Relaxed structures: ScPd2Al

Films of ScPd2Al with (110) faces were cut to different thicknesses. Each has the bulk's composition, and bare surfaces. The in-plane lattice was held at the bulk's, and all atoms relaxed.

ScPd2Al (Fm-3m), relaxed in r2SCAN:
{"group": "Fm-3m", "cell": {"a": 6.342}, "sites": [["Al", "4b", 0, 0, 0.5], ["Pd", "8c", 0.25, 0.25, 0.25], ["Sc", "4a", 0, 0, 0]]}

The (110) surface of ScPd2Al (Fm-3m), 4.5 Å film, relaxed in r2SCAN:
8
Lattice="4.4844 0 0 0 6.342 0 0 0 15.2287" pbc="T T F"
Sc 2.242 3.171 6.377
Pd 0 1.43 6.65
Pd 0 4.912 6.65
Al 2.242 0 6.664
Pd 2.242 1.741 8.579
Al 0 3.171 8.565
Pd 2.242 4.601 8.579
Sc 0 0 8.851

The (110) surface of ScPd2Al (Fm-3m), 4.5 Å film, relaxed in PBEsol:
8
Lattice="4.4573 0 0 0 6.3036 0 0 0 15.2287" pbc="T T F"
Sc 2.229 3.152 6.369
Al 2.229 0 6.657
Pd 0 1.42 6.66
Pd 0 4.884 6.66
Pd 2.229 1.732 8.569
Al 0 3.152 8.572
Pd 2.229 4.572 8.569
Sc 0 0 8.86

The (110) surface of ScPd2Al (Fm-3m), 6.7 Å film, relaxed in r2SCAN:
12
Lattice="4.4844 0 0 0 6.342 0 0 0 17.4574" pbc="T T F"
Sc 2.242 3.171 6.377
Al 2.242 0 6.555
Pd 0 1.503 6.627
Pd 0 4.839 6.627
Sc 0 0 8.729
Pd 2.242 1.684 8.729
Al 0 3.171 8.729
Pd 2.242 4.658 8.729
Pd 0 1.503 10.83
Pd 0 4.839 10.83
Al 2.242 0 10.903
Sc 2.242 3.171 11.081

The (110) surface of ScPd2Al (Fm-3m), 6.7 Å film, relaxed in PBEsol:
12
Lattice="4.4573 0 0 0 6.3036 0 0 0 17.4574" pbc="T T F"
Sc 2.229 3.152 6.379
Al 2.229 0 6.571
Pd 0 1.499 6.636
Pd 0 4.805 6.636
Sc 0 0 8.729
Pd 2.229 1.68 8.729
Al 0 3.152 8.729
Pd 2.229 4.623 8.729
Pd 0 1.499 10.821
Pd 0 4.805 10.821
Al 2.229 0 10.886
Sc 2.229 3.152 11.078

The (110) surface of ScPd2Al (Fm-3m), 8.9 Å film, relaxed in r2SCAN:
16
Lattice="4.4844 0 0 0 6.342 0 0 0 19.6862" pbc="T T F"
Sc 2.242 3.171 6.406
Al 2.242 0 6.553
Pd 0 1.481 6.628
Pd 0 4.861 6.628
Al 0 3.171 8.628
Pd 2.242 1.61 8.702
Pd 2.242 4.732 8.702
Sc 0 0 8.776
Sc 2.242 3.171 10.91
Pd 0 1.561 10.984
Pd 0 4.781 10.984
Al 2.242 0 11.058
Pd 2.242 1.69 13.058
Al 0 3.171 13.134
Pd 2.242 4.652 13.058
Sc 0 0 13.28

The (110) surface of ScPd2Al (Fm-3m), 8.9 Å film, relaxed in PBEsol:
16
Lattice="4.4573 0 0 0 6.3036 0 0 0 19.6862" pbc="T T F"
Sc 2.229 3.152 6.412
Al 2.229 0 6.568
Pd 0 1.477 6.648
Pd 0 4.827 6.648
Al 0 3.152 8.649
Pd 2.229 1.605 8.704
Pd 2.229 4.698 8.704
Sc 0 0 8.783
Sc 2.229 3.152 10.903
Al 2.229 0 11.038
Pd 0 1.546 10.982
Pd 0 4.757 10.982
Pd 2.229 1.675 13.038
Pd 2.229 4.629 13.038
Al 0 3.152 13.119
Sc 0 0 13.274

The (110) surface of ScPd2Al (Fm-3m), 11.1 Å film, relaxed in r2SCAN:
20
Lattice="4.4844 0 0 0 6.342 0 0 0 21.9149" pbc="T T F"
Sc 2.242 3.171 6.368
Al 2.242 0 6.562
Pd 0 1.487 6.627
Pd 0 4.855 6.627
Al 0 3.171 8.623
Pd 2.242 1.637 8.699
Pd 2.242 4.704 8.699
Sc 0 0 8.782
Al 2.242 0 10.957
Pd 0 1.625 10.957
Sc 2.242 3.171 10.957
Pd 0 4.717 10.957
Sc 0 0 13.133
Pd 2.242 1.637 13.216
Pd 2.242 4.704 13.216
Al 0 3.171 13.291
Pd 0 1.487 15.288
Pd 0 4.855 15.288
Al 2.242 0 15.353
Sc 2.242 3.171 15.547

The (110) surface of ScPd2Al (Fm-3m), 11.1 Å film, relaxed in PBEsol:
20
Lattice="4.4573 0 0 0 6.3036 0 0 0 21.9149" pbc="T T F"
Sc 2.229 3.152 6.385
Al 2.229 0 6.585
Pd 0 1.482 6.652
Pd 0 4.822 6.652
Al 0 3.152 8.648
Pd 2.229 1.632 8.71
Pd 2.229 4.672 8.71
Sc 0 0 8.793
Al 2.229 0 10.957
Pd 0 1.613 10.957
Sc 2.229 3.152 10.957
Pd 0 4.69 10.957
Sc 0 0 13.121
Pd 2.229 1.632 13.205
Pd 2.229 4.672 13.205
Al 0 3.152 13.267
Al 2.229 0 15.33
Pd 0 1.482 15.263
Pd 0 4.822 15.263
Sc 2.229 3.152 15.53
